Relaxed structures: V3Co

In V3Co, one V atom in 24 was replaced by Cr, Hf or Pb. All runs used one cell of 32 atoms, in which the atoms and the lattice relaxed.

Cr substituting for V in V3Co (Pm-3n), 1 in 24, relaxed in r2SCAN:
{"group": "I-4m2", "cell": {"a": 9.217, "c": 9.218}, "sites": [["Co", "8i", 0, 0.2503, 0.3755], ["Co", "8i", 0, 0.2507, 0.8754], ["Cr", "2d", 0, 0.5, 0.75], ["V", "2a", 0, 0, 0], ["V", "2b", 0, 0, 0.5], ["V", "2c", 0, 0.5, 0.25], ["V", "4e", 0, 0, 0.2505], ["V", "4f", 0, 0.5, 0.5038], ["V", "16j", 0.1248, 0.2513, 0.6255], ["V", "16j", 0.1251, 0.2503, 0.1252]]}

Cr substituting for V in V3Co (Pm-3n), 1 in 24, relaxed in PBEsol:
{"group": "I-4m2", "cell": {"a": 9.167, "c": 9.168}, "sites": [["Co", "8i", 0, 0.2503, 0.3756], ["Co", "8i", 0, 0.2506, 0.8754], ["Cr", "2d", 0, 0.5, 0.75], ["V", "2a", 0, 0, 0], ["V", "2b", 0, 0, 0.5], ["V", "2c", 0, 0.5, 0.25], ["V", "4e", 0, 0, 0.2505], ["V", "4f", 0, 0.5, 0.5037], ["V", "16j", 0.1249, 0.2513, 0.6255], ["V", "16j", 0.125, 0.2502, 0.1252]]}

Cr substituting for V in V3Co (Pm-3n), 1 in 24, relaxed in HSE06:
{"group": "I-4m2", "cell": {"a": 9.159, "c": 9.16}, "sites": [["Co", "8i", 0, 0.25, 0.8765], ["Co", "8i", 0, 0.2503, 0.3754], ["Cr", "2d", 0, 0.5, 0.75], ["V", "2a", 0, 0, 0], ["V", "2b", 0, 0, 0.5], ["V", "2c", 0, 0.5, 0.25], ["V", "4e", 0, 0, 0.251], ["V", "4f", 0, 0.5, 0.5037], ["V", "16j", 0.1248, 0.2519, 0.6258], ["V", "16j", 0.1251, 0.2503, 0.1252]]}

Hf substituting for V in V3Co (Pm-3n), 1 in 24, relaxed in r2SCAN:
{"group": "I-4m2", "cell": {"a": 9.281, "c": 9.314}, "sites": [["Co", "8i", 0, 0.2444, 0.8773], ["Co", "8i", 0, 0.2492, 0.3739], ["Hf", "2d", 0, 0.5, 0.75], ["V", "2a", 0, 0, 0], ["V", "2b", 0, 0, 0.5], ["V", "2c", 0, 0.5, 0.25], ["V", "4e", 0, 0, 0.2492], ["V", "4f", 0, 0.5, 0.0139], ["V", "16j", 0.125, 0.2493, 0.1249], ["V", "16j", 0.1261, 0.2459, 0.6235]]}

Hf substituting for V in V3Co (Pm-3n), 1 in 24, relaxed in PBEsol:
{"group": "I-4m2", "cell": {"a": 9.229, "c": 9.261}, "sites": [["Co", "8i", 0, 0.2445, 0.8773], ["Co", "8i", 0, 0.2493, 0.3739], ["Hf", "2d", 0, 0.5, 0.75], ["V", "2a", 0, 0, 0], ["V", "2b", 0, 0, 0.5], ["V", "2c", 0, 0.5, 0.25], ["V", "4e", 0, 0, 0.2493], ["V", "4f", 0, 0.5, 0.0137], ["V", "16j", 0.125, 0.2495, 0.1249], ["V", "16j", 0.1261, 0.2458, 0.6235]]}

Hf substituting for V in V3Co (Pm-3n), 1 in 24, relaxed in HSE06:
{"group": "I-4m2", "cell": {"a": 9.224, "c": 9.268}, "sites": [["Co", "8i", 0, 0.2441, 0.8773], ["Co", "8i", 0, 0.2488, 0.374], ["Hf", "2d", 0, 0.5, 0.75], ["V", "2a", 0, 0, 0], ["V", "2b", 0, 0, 0.5], ["V", "2c", 0, 0.5, 0.25], ["V", "4e", 0, 0, 0.2491], ["V", "4f", 0, 0.5, 0.0148], ["V", "16j", 0.1249, 0.249, 0.1246], ["V", "16j", 0.126, 0.2458, 0.6236]]}

Pb substituting for V in V3Co (Pm-3n), 1 in 24, relaxed in r2SCAN:
{"group": "I-4m2", "cell": {"a": 9.259, "c": 9.394}, "sites": [["Co", "8i", 0, 0.2418, 0.88], ["Co", "8i", 0, 0.2487, 0.3728], ["Pb", "2d", 0, 0.5, 0.75], ["V", "2a", 0, 0, 0], ["V", "2b", 0, 0, 0.5], ["V", "2c", 0, 0.5, 0.25], ["V", "4e", 0, 0, 0.2496], ["V", "4f", 0, 0.5, 0.023], ["V", "16j", 0.1261, 0.2493, 0.1263], ["V", "16j", 0.1262, 0.2467, 0.6231]]}

Pb substituting for V in V3Co (Pm-3n), 1 in 24, relaxed in PBEsol:
{"group": "I-4m2", "cell": {"a": 9.209, "c": 9.341}, "sites": [["Co", "8i", 0, 0.2416, 0.88], ["Co", "8i", 0, 0.2486, 0.3728], ["Pb", "2d", 0, 0.5, 0.75], ["V", "2a", 0, 0, 0], ["V", "2b", 0, 0, 0.5], ["V", "2c", 0, 0.5, 0.25], ["V", "4e", 0, 0, 0.2496], ["V", "4f", 0, 0.5, 0.0228], ["V", "16j", 0.126, 0.2494, 0.1264], ["V", "16j", 0.1262, 0.2465, 0.623]]}

Pb substituting for V in V3Co (Pm-3n), 1 in 24, relaxed in HSE06:
{"group": "I-4m2", "cell": {"a": 9.198, "c": 9.344}, "sites": [["Co", "8i", 0, 0.2423, 0.8799], ["Co", "8i", 0, 0.2486, 0.3728], ["Pb", "2d", 0, 0.5, 0.75], ["V", "2a", 0, 0, 0], ["V", "2b", 0, 0, 0.5], ["V", "2c", 0, 0.5, 0.25], ["V", "4e", 0, 0, 0.2499], ["V", "4f", 0, 0.5, 0.024], ["V", "16j", 0.1259, 0.2468, 0.6236], ["V", "16j", 0.1263, 0.2491, 0.1261]]}
